Relaxed structures: CoNi4Si10

Films of CoNi4Si10 were cut with (100) or (101) faces. Each has the bulk's composition, and bare surfaces. Indices refer to the conventional cell of the ordered crystal (I4/m). On the cubic axes of the simpler crystal in which Co and Ni aren't told apart, (100) is of the type {310} and (101) is of the type {531}. The in-plane lattice was held at the bulk's, and all atoms relaxed.

CoNi4Si10 (I4/m), relaxed in PBEsol (VASP):
{"group": "I4/m", "cell": {"a": 8.451, "c": 5.391}, "sites": [["Co", "2b", 0, 0, 0.5], ["Ni", "8h", 0.0995, 0.6992, 0], ["Si", "4d", 0, 0.5, 0.25], ["Si", "16i", 0.0999, 0.1983, 0.2512]]}

The (100) surface of CoNi4Si10 (I4/m), 8.5 Å film, relaxed in r2SCAN (VASP):
30
Lattice="8.4532 0 0 0 5.3585 0 0 0 20.5918" pbc="T T F"
Si 3.394 1.207 6.571
Si 3.394 4.152 6.571
Ni 7.399 0 6.688
Si 5.71 1.364 7.241
Si 5.71 3.995 7.241
Ni 1.772 2.679 7.268
Si 0.048 1.354 8.092
Si 0.048 4.005 8.092
Co 4.184 0 8.431
Si 2.519 1.364 9.015
Ni 6.722 2.679 8.958
Si 2.519 3.994 9.015
Ni 0.847 0 9.855
Si 5.082 1.335 9.944
Si 5.082 4.023 9.944
Si 7.598 1.344 10.648
Si 7.598 4.015 10.648
Ni 3.38 2.679 10.737
Ni 5.958 0 11.634
Si 1.707 1.315 11.577
Si 1.707 4.044 11.577
Co 0.042 2.679 12.161
Si 4.178 1.325 12.5
Si 4.178 4.033 12.5
Ni 2.455 0 13.324
Si 6.969 1.316 13.351
Si 6.969 4.043 13.351
Ni 5.281 2.679 13.904
Si 0.833 1.472 14.021
Si 0.833 3.886 14.021

The (100) surface of CoNi4Si10 (I4/m), 8.5 Å film, relaxed in PBEsol (VASP):
30
Lattice="8.4507 0 0 0 5.3905 0 0 0 20.5918" pbc="T T F"
Si 3.388 1.221 6.573
Si 3.388 4.17 6.573
Ni 7.39 0 6.696
Si 5.714 1.376 7.261
Ni 1.765 2.695 7.274
Si 5.714 4.015 7.261
Si 0.04 1.364 8.09
Si 0.04 4.026 8.09
Co 4.181 0 8.432
Si 2.518 1.375 9.018
Ni 6.719 2.695 8.967
Si 2.518 4.016 9.018
Ni 0.845 0 9.85
Si 5.078 1.345 9.944
Si 5.078 4.045 9.944
Si 7.598 1.35 10.648
Si 7.598 4.041 10.648
Ni 3.38 2.695 10.742
Ni 5.957 0 11.625
Si 1.707 1.32 11.574
Si 1.707 4.07 11.574
Co 0.045 2.695 12.159
Si 4.186 1.331 12.502
Si 4.186 4.06 12.502
Ni 2.461 0 13.318
Si 6.962 1.32 13.331
Si 6.962 4.071 13.331
Ni 5.286 2.695 13.896
Si 0.837 1.474 14.019
Si 0.837 3.916 14.019

The (101) surface of CoNi4Si10 (I4/m), 9.1 Å film, relaxed in r2SCAN (VASP):
30
Lattice="6.5503 0.0059 0 -1.1017 6.457 0 0 0 21.6097" pbc="T T F"
Si 0.103 4.443 6.592
Ni 1.179 2.369 6.826
Si 2.142 0.22 7.03
Si 3.362 2.725 7.381
Ni 4.377 0.632 7.63
Si 4.492 5.09 7.671
Si 0.028 0.995 8.241
Co 0.023 5.452 8.747
Si 1.111 3.469 8.771
Si 2.188 5.869 9.214
Ni 3.333 3.852 9.395
Si 4.396 1.81 9.593
Si 5.456 4.203 10.183
Ni 0.002 2.14 10.348
Si 1.121 0.154 10.623
Si 2.204 2.57 10.986
Ni 3.324 0.585 11.261
Si 3.318 4.984 11.427
Si 5.479 0.921 12.017
Ni 5.441 5.336 12.215
Si 0.035 3.313 12.396
Si 1.112 5.713 12.839
Co 2.2 3.73 12.862
Si 3.297 1.73 13.369
Si 4.282 4.098 13.939
Ni 5.498 2.099 13.979
Si 6.513 0.006 14.229
Si 1.183 2.505 14.58
Ni 2.146 0.356 14.784
Si 2.12 4.739 15.018

The (101) surface of CoNi4Si10 (I4/m), 9.1 Å film, relaxed in PBEsol (VASP):
30
Lattice="6.5553 0.0001 0 -1.1083 6.4609 0 0 0 21.6097" pbc="T T F"
Si 0.099 4.422 6.594
Ni 1.18 2.363 6.831
Si 2.15 0.218 7.016
Si 3.368 2.718 7.372
Ni 4.385 0.623 7.624
Si 4.485 5.083 7.675
Si 0.029 0.993 8.244
Co 0.022 5.451 8.743
Si 1.112 3.465 8.776
Si 2.19 5.867 9.21
Ni 3.333 3.848 9.396
Si 4.4 1.804 9.587
Si 5.457 4.199 10.181
Ni -0.003 2.139 10.351
Si 1.123 0.155 10.62
Si 2.202 2.569 10.989
Ni 3.328 0.584 11.259
Si 3.315 4.986 11.429
Si 5.481 0.919 12.022
Ni 5.439 5.336 12.213
Si 0.027 3.317 12.399
Si 1.105 5.719 12.834
Co 2.195 3.733 12.866
Si 3.297 1.73 13.366
Si 4.287 4.101 13.935
Ni 5.496 2.1 13.986
Si 6.513 0.006 14.238
Si 1.175 2.505 14.593
Ni 2.145 0.36 14.779
Si 2.118 4.762 15.015
